Relaxed structures: LaLuAl2O6

Hydrostatic pressure was applied to LaLuAl2O6. The atoms and the lattice relaxed at each pressure.

LaLuAl2O6 (P4/mmm), unstable to distortion according to a learned potential, relaxed in HSE06 (VASP):
{"group": "P4/mmm", "cell": {"a": 3.719, "c": 7.433}, "sites": [["Al", "2g", 0, 0, 0.256], ["La", "1c", 0.5, 0.5, 0], ["Lu", "1d", 0.5, 0.5, 0.5], ["O", "1a", 0, 0, 0], ["O", "1b", 0, 0, 0.5], ["O", "4i", 0, 0.5, 0.2583]]}

LaLuAl2O6 (P4/mmm), unstable to distortion according to a learned potential, relaxed in vdW-DF2 (VASP):
{"group": "P4/mmm", "cell": {"a": 3.806, "c": 7.615}, "sites": [["Al", "2g", 0, 0, 0.2575], ["La", "1c", 0.5, 0.5, 0], ["Lu", "1d", 0.5, 0.5, 0.5], ["O", "1a", 0, 0, 0], ["O", "1b", 0, 0, 0.5], ["O", "4i", 0, 0.5, 0.2594]]}

LaLuAl2O6 (P4/mmm), unstable to distortion according to a learned potential, relaxed in TPSS (VASP):
{"group": "P4/mmm", "cell": {"a": 3.712, "c": 7.413}, "sites": [["Al", "2g", 0, 0, 0.256], ["La", "1c", 0.5, 0.5, 0], ["Lu", "1d", 0.5, 0.5, 0.5], ["O", "1a", 0, 0, 0], ["O", "1b", 0, 0, 0.5], ["O", "4i", 0, 0.5, 0.2589]]}

LaLuAl2O6 (P4/mmm), at 3 GPa, relaxed in HSE06 (VASP):
{"group": "P4/mmm", "cell": {"a": 3.702, "c": 7.398}, "sites": [["Al", "2g", 0, 0, 0.2559], ["La", "1c", 0.5, 0.5, 0], ["Lu", "1d", 0.5, 0.5, 0.5], ["O", "1a", 0, 0, 0], ["O", "1b", 0, 0, 0.5], ["O", "4i", 0, 0.5, 0.2583]]}

LaLuAl2O6 (P4/mmm), at 3 GPa, relaxed in PBEsol (VASP):
{"group": "P4/mmm", "cell": {"a": 3.699, "c": 7.39}, "sites": [["Al", "2g", 0, 0, 0.2555], ["La", "1c", 0.5, 0.5, 0], ["Lu", "1d", 0.5, 0.5, 0.5], ["O", "1a", 0, 0, 0], ["O", "1b", 0, 0, 0.5], ["O", "4i", 0, 0.5, 0.2584]]}

LaLuAl2O6 (P4/mmm), at 3 GPa, relaxed in r2SCAN (VASP):
{"group": "P4/mmm", "cell": {"a": 3.706, "c": 7.407}, "sites": [["Al", "2g", 0, 0, 0.2563], ["La", "1c", 0.5, 0.5, 0], ["Lu", "1d", 0.5, 0.5, 0.5], ["O", "1a", 0, 0, 0], ["O", "1b", 0, 0, 0.5], ["O", "4i", 0, 0.5, 0.259]]}

LaLuAl2O6 (P4/mmm), at 3 GPa, relaxed in vdW-DF2 (VASP):
{"group": "P4/mmm", "cell": {"a": 3.787, "c": 7.575}, "sites": [["Al", "2g", 0, 0, 0.2572], ["La", "1c", 0.5, 0.5, 0], ["Lu", "1d", 0.5, 0.5, 0.5], ["O", "1a", 0, 0, 0], ["O", "1b", 0, 0, 0.5], ["O", "4i", 0, 0.5, 0.2593]]}

LaLuAl2O6 (P4/mmm), at 3 GPa, relaxed in TPSS (VASP):
{"group": "P4/mmm", "cell": {"a": 3.696, "c": 7.38}, "sites": [["Al", "2g", 0, 0, 0.2559], ["La", "1c", 0.5, 0.5, 0], ["Lu", "1d", 0.5, 0.5, 0.5], ["O", "1a", 0, 0, 0], ["O", "1b", 0, 0, 0.5], ["O", "4i", 0, 0.5, 0.2589]]}

LaLuAl2O6 (P4/mmm), at 6 GPa, relaxed in HSE06 (VASP):
{"group": "P4/mmm", "cell": {"a": 3.688, "c": 7.368}, "sites": [["Al", "2g", 0, 0, 0.2557], ["La", "1c", 0.5, 0.5, 0], ["Lu", "1d", 0.5, 0.5, 0.5], ["O", "1a", 0, 0, 0], ["O", "1b", 0, 0, 0.5], ["O", "4i", 0, 0.5, 0.2583]]}

LaLuAl2O6 (P4/mmm), at 6 GPa, relaxed in PBEsol (VASP):
{"group": "P4/mmm", "cell": {"a": 3.684, "c": 7.358}, "sites": [["Al", "2g", 0, 0, 0.2553], ["La", "1c", 0.5, 0.5, 0], ["Lu", "1d", 0.5, 0.5, 0.5], ["O", "1a", 0, 0, 0], ["O", "1b", 0, 0, 0.5], ["O", "4i", 0, 0.5, 0.2584]]}

LaLuAl2O6 (P4/mmm), at 6 GPa, relaxed in r2SCAN (VASP):
{"group": "P4/mmm", "cell": {"a": 3.691, "c": 7.376}, "sites": [["Al", "2g", 0, 0, 0.2561], ["La", "1c", 0.5, 0.5, 0], ["Lu", "1d", 0.5, 0.5, 0.5], ["O", "1a", 0, 0, 0], ["O", "1b", 0, 0, 0.5], ["O", "4i", 0, 0.5, 0.259]]}

LaLuAl2O6 (P4/mmm), at 6 GPa, relaxed in vdW-DF2 (VASP):
{"group": "P4/mmm", "cell": {"a": 3.769, "c": 7.537}, "sites": [["Al", "2g", 0, 0, 0.257], ["La", "1c", 0.5, 0.5, 0], ["Lu", "1d", 0.5, 0.5, 0.5], ["O", "1a", 0, 0, 0], ["O", "1b", 0, 0, 0.5], ["O", "4i", 0, 0.5, 0.2593]]}

LaLuAl2O6 (P4/mmm), at 6 GPa, relaxed in TPSS (VASP):
{"group": "P4/mmm", "cell": {"a": 3.68, "c": 7.349}, "sites": [["Al", "2g", 0, 0, 0.2557], ["La", "1c", 0.5, 0.5, 0], ["Lu", "1d", 0.5, 0.5, 0.5], ["O", "1a", 0, 0, 0], ["O", "1b", 0, 0, 0.5], ["O", "4i", 0, 0.5, 0.259]]}

LaLuAl2O6 (P4/mmm), at 12 GPa, relaxed in HSE06 (VASP):
{"group": "P4/mmm", "cell": {"a": 3.659, "c": 7.308}, "sites": [["Al", "2g", 0, 0, 0.2555], ["La", "1c", 0.5, 0.5, 0], ["Lu", "1d", 0.5, 0.5, 0.5], ["O", "1a", 0, 0, 0], ["O", "1b", 0, 0, 0.5], ["O", "4i", 0, 0.5, 0.2583]]}

LaLuAl2O6 (P4/mmm), at 12 GPa, relaxed in PBEsol (VASP):
{"group": "P4/mmm", "cell": {"a": 3.655, "c": 7.298}, "sites": [["Al", "2g", 0, 0, 0.2551], ["La", "1c", 0.5, 0.5, 0], ["Lu", "1d", 0.5, 0.5, 0.5], ["O", "1a", 0, 0, 0], ["O", "1b", 0, 0, 0.5], ["O", "4i", 0, 0.5, 0.2585]]}

LaLuAl2O6 (P4/mmm), at 12 GPa, relaxed in r2SCAN (VASP):
{"group": "P4/mmm", "cell": {"a": 3.662, "c": 7.317}, "sites": [["Al", "2g", 0, 0, 0.2559], ["La", "1c", 0.5, 0.5, 0], ["Lu", "1d", 0.5, 0.5, 0.5], ["O", "1a", 0, 0, 0], ["O", "1b", 0, 0, 0.5], ["O", "4i", 0, 0.5, 0.2591]]}

LaLuAl2O6 (P4/mmm), at 12 GPa, relaxed in vdW-DF2 (VASP):
{"group": "P4/mmm", "cell": {"a": 3.736, "c": 7.468}, "sites": [["Al", "2g", 0, 0, 0.2566], ["La", "1c", 0.5, 0.5, 0], ["Lu", "1d", 0.5, 0.5, 0.5], ["O", "1a", 0, 0, 0], ["O", "1b", 0, 0, 0.5], ["O", "4i", 0, 0.5, 0.2592]]}

LaLuAl2O6 (P4/mmm), at 12 GPa, relaxed in TPSS (VASP):
{"group": "P4/mmm", "cell": {"a": 3.653, "c": 7.291}, "sites": [["Al", "2g", 0, 0, 0.2555], ["La", "1c", 0.5, 0.5, 0], ["Lu", "1d", 0.5, 0.5, 0.5], ["O", "1a", 0, 0, 0], ["O", "1b", 0, 0, 0.5], ["O", "4i", 0, 0.5, 0.259]]}
